Relaxed structures: Zn2Sn2P3Sb

The amount of Li in Zn2Sn2P3Sb was varied, by putting it in place of one Zn atom in cells of 32 and 16 atoms. In each cell the atoms and the lattice relaxed.

Li substituting for Zn in Zn2Sn2P3Sb (C2), 12.5% Li, relaxed in r2SCAN:
32
Lattice="2.5988 5.8171 -5.2177 2.5566 -5.7728 -5.1898 -10.417 5.77 -5.2821" pbc="T T T"
P -4.029 1.604 -11.659
Zn 0.762 2.935 -11.16
Li -5.588 5.695 -11.25
Sb -1.374 4.282 -10.483
Sb -7.754 7.088 -10.529
Sb -7.866 1.382 -10.448
Zn 3.026 0.021 -9.739
Zn -3.483 2.921 -9.71
P -5.23 -1.309 -9.231
P 1.318 1.614 -9.227
P -5.199 4.478 -9.199
Sn -7.201 8.882 -8.471
Sn -0.652 0.233 -8.367
Sn -7.151 3.113 -8.391
Sn -0.678 6.002 -8.438
P 3.785 -1.166 -7.859
P -9.136 4.6 -7.87
P -2.62 1.723 -7.841
P -2.627 7.509 -7.849
Sn 1.898 -2.695 -7.262
Sn -4.615 0.252 -7.285
Sn -4.588 5.99 -7.269
Sn 1.941 3.107 -7.238
P -6.567 1.619 -6.45
P -0.076 4.481 -6.471
P -0.083 -1.319 -6.411
Zn -1.809 2.909 -5.951
Zn -8.317 5.79 -5.98
Sb -3.909 4.276 -5.203
Zn 0.503 0.02 -4.499
Zn -6.037 2.905 -4.521
P -1.274 1.555 -4.034

Li substituting for Zn in Zn2Sn2P3Sb (C2), 12.5% Li, relaxed in PBEsol:
32
Lattice="2.586 5.7809 -5.1902 2.5358 -5.7322 -5.1612 -10.3582 5.7249 -5.2608" pbc="T T T"
P -4.025 1.603 -11.587
Li -5.51 5.61 -11.225
Zn 0.763 2.921 -11.106
Sb -7.663 6.984 -10.495
Sb -7.829 1.351 -10.391
Sb -1.379 4.232 -10.436
Zn 2.991 0.019 -9.693
Zn -3.489 2.907 -9.656
P -5.21 -1.296 -9.191
P 1.313 1.612 -9.192
P -5.183 4.465 -9.157
Sn -0.671 5.959 -8.406
Sn -7.169 8.811 -8.447
Sn -0.653 0.237 -8.327
Sn -7.124 3.094 -8.346
P 3.752 -1.138 -7.819
P -2.612 1.734 -7.804
P -2.608 7.475 -7.809
Sn 1.878 -2.678 -7.22
Sn -4.597 0.259 -7.246
Sn 1.937 3.078 -7.189
Sn -4.562 5.957 -7.219
P -0.093 -1.301 -6.364
P -6.553 1.61 -6.399
P -0.079 4.449 -6.433
Zn -8.26 5.745 -5.955
Zn -1.791 2.889 -5.924
Sb -3.891 4.224 -5.173
Zn 0.509 0.03 -4.478
Zn -6.018 2.884 -4.488
P -1.256 1.546 -4.029
P 1.263 -1.138 -2.57

Li substituting for Zn in Zn2Sn2P3Sb (C2), 12.5% Li, relaxed in HSE06:
32
Lattice="2.5939 5.83 -5.2425 2.5444 -5.7771 -5.2087 -10.4097 5.7745 -5.3226" pbc="T T T"
P -4.029 1.62 -11.738
Li -5.569 5.679 -11.318
Zn 0.746 2.941 -11.214
Sb -7.742 7.114 -10.593
Sb -1.383 4.317 -10.535
Zn 3.017 0.022 -9.78
Zn -3.494 2.936 -9.762
P -5.243 -1.3 -9.26
P 1.292 1.624 -9.252
P -5.226 4.509 -9.241
Sn -0.673 6.008 -8.48
Sn -7.185 8.895 -8.52
Sn -0.671 0.234 -8.411
Sn -7.153 3.113 -8.443
P 3.774 -1.168 -7.881
P -2.638 1.715 -7.882
P -2.627 7.503 -7.894
Sn 1.887 -2.695 -7.291
Sn -4.625 0.25 -7.319
Sn 1.937 3.106 -7.276
Sn -4.588 5.998 -7.311
P -0.086 -1.309 -6.466
P -6.581 1.62 -6.506
P -0.067 4.49 -6.521
Zn -1.815 2.911 -5.983
Zn -8.316 5.796 -6.021
Sb 2.537 -4.365 -5.186
Sb -3.912 4.303 -5.24
Zn -6.034 2.897 -4.554
Zn 0.503 0.009 -4.522
P -1.279 1.566 -4.036
P 1.274 -1.188 -2.597

Li substituting for Zn in Zn2Sn2P3Sb (C2), 25% Li, relaxed in r2SCAN:
16
Lattice="-6.5376 -2.9526 -0.0348 -3.9252 2.8959 -5.3032 2.4924 -5.6955 -5.1601" pbc="T T T"
P -2.78 -4.021 -7.916
Sn -4.694 -5.516 -7.29
P -6.657 -4.149 -6.474
Li -1.693 -2.978 -6.014
Sb -3.897 -1.597 -5.288
Sb -4.086 -7.244 -5.188
Zn 0.337 -5.72 -4.467
Zn -6.064 -2.892 -4.543
P -7.826 -1.344 -4.091
P -1.377 -4.162 -3.94
Sn -3.273 0.184 -3.245
Sn -3.306 -5.55 -3.115
P -5.318 -4.089 -2.613
Sn -0.701 -2.711 -1.981
P -2.718 -1.325 -1.237
Zn -4.455 -2.907 -0.725

Li substituting for Zn in Zn2Sn2P3Sb (C2), 25% Li, relaxed in PBEsol:
16
Lattice="-6.467 -2.9415 -0.0392 -3.8765 2.8629 -5.2836 2.4567 -5.6625 -5.1549" pbc="T T T"
P -2.753 -3.989 -7.916
Sn -4.655 -5.487 -7.275
P -6.609 -4.116 -6.429
Li -1.586 -3.051 -6.056
Sb -3.769 -1.679 -5.303
Sb -4.068 -7.212 -5.173
Zn 0.288 -5.679 -4.469
Zn -5.985 -2.865 -4.525
P -7.735 -1.338 -4.087
P -1.391 -4.107 -3.931
Sn -3.244 0.146 -3.269
Sn -3.299 -5.51 -3.105
P -5.287 -4.038 -2.596
Sn -0.697 -2.704 -1.946
P -2.711 -1.312 -1.221
Zn -4.411 -2.891 -0.72

Li substituting for Zn in Zn2Sn2P3Sb (C2), 25% Li, relaxed in HSE06:
16
Lattice="-6.5121 -2.9543 -0.0306 -3.9057 2.8961 -5.3283 2.4894 -5.7059 -5.1969" pbc="T T T"
P -2.76 -4.034 -7.949
Sn -4.676 -5.527 -7.331
P -6.635 -4.151 -6.525
Li -1.648 -3.022 -6.058
Sb -3.851 -1.596 -5.327
Sb -4.063 -7.227 -5.223
Zn -6.037 -2.912 -4.564
Zn 0.339 -5.722 -4.495
P -7.796 -1.341 -4.087
P -1.391 -4.148 -3.952
Sn -3.257 0.173 -3.264
Sn -3.301 -5.558 -3.138
P -5.297 -4.108 -2.619
Sn -0.696 -2.719 -1.996
P -2.693 -1.317 -1.256
Zn -4.443 -2.909 -0.722
